Tetragonal BaAg2Si2 from first principles

BaAg2Si2 was built from BaAg2Ge2 (I4/mmm) by replacing Ge by Si.

We optimised the atoms and lattice with plane-wave PBEsol in our DFT code, keeping the symmetry. For comparison we relaxed it with the hybrid HSE06 (our DFT code), the hybrid HSE12s+SOC (our DFT code) and the machine-learned potential PET-OMAD-S.

Computing times, on virtual CPUs of a shared AMD EPYC server
Method | k-points | One run
PBEsol (our DFT code) | 8×8×8 | 25 s on 1 CPU
r2SCAN (our DFT code) | 8×8×8 | 23 s on 1 CPU
r2SCAN-L (VASP) | 8×8×8 | not given
HSE06 (our DFT code) | 7×7×7 | 34 s on 4 CPUs
HSE12s+SOC (our DFT code) | 7×7×7 | 2 min on 12 CPUs
RPA@r2SCAN (VASP) | n/a | not given
PET-OMAD-S | n/a | under 1 s on 1 CPU
One run is the wall time to compute the 5-atom cell from scratch, at fixed geometry with those k-points, plus any analysis of its bands, orbitals and charges, which differs between methods. The RPA's time for a cell covers about twenty starts of its program, on the primitive cell and several k-meshes, which count as one run.

HSE06 tends to make a metal's bands too wide and its moments too large, so a GGA is often nearer to measurement. HSE12s+SOC tends to make a metal's bands too wide and its moments too large, so a GGA is often nearer to measurement. HSE12s is a refit of the screened hybrid HSE06, with more exact exchange of half the range. The density of states is a broadened average over interpolated bands, and can be 20% or more from the value at the Fermi level itself.

{"space_group": "I4/mmm (No. 139)", "abc_angstrom": [4.499, 4.499, 10.306], "angles": [90, 90, 90], "sites": [["Si", "4e", 0, 0, 0.3843], ["Ag", "4d", 0, 0.5, 0.25], ["Ba", "2a", 0, 0, 0]]}

At 0 K, PBEsol finds no imaginary vibration at the zone centre. The RPA's numerical error is about 5 meV per atom in a crystal with a clear gap and 15 in one without, or at times three times that, so it doesn't resolve smaller differences. In RPA@r2SCAN (VASP), at the PBEsol geometry and so with some strain energy, this crystal's formation energy from the elements is −0.213 eV/atom.

Formation energy (eV/atom): PBEsol gives −0.319, HSE06 gives −0.242, PET-OMAD-S gives −0.298
Volume per atom (Å³): PBEsol gives 20.86, HSE06 gives 21.84, HSE12s+SOC gives 21.96, PET-OMAD-S gives 20.92
Bulk modulus (GPa): PBEsol gives 78, HSE06 gives 67, PET-OMAD-S gives 72
Density of states at E_F (states/eV per atom): PBEsol gives 0.37, HSE06 gives 0.32, HSE12s+SOC gives 0.33
Shear modulus (GPa): PBEsol gives 43, HSE06 gives 42, PET-OMAD-S gives 41
Debye temperature from elasticity (K): PBEsol gives 311, HSE06 gives 306, PET-OMAD-S gives 301
Highest phonon at Γ (cm⁻¹): PBEsol gives 351, HSE06 gives 377, HSE12s+SOC gives 386, PET-OMAD-S gives 361

It has no band gap in PBEsol. It has none in HSE06 or HSE12s+SOC either.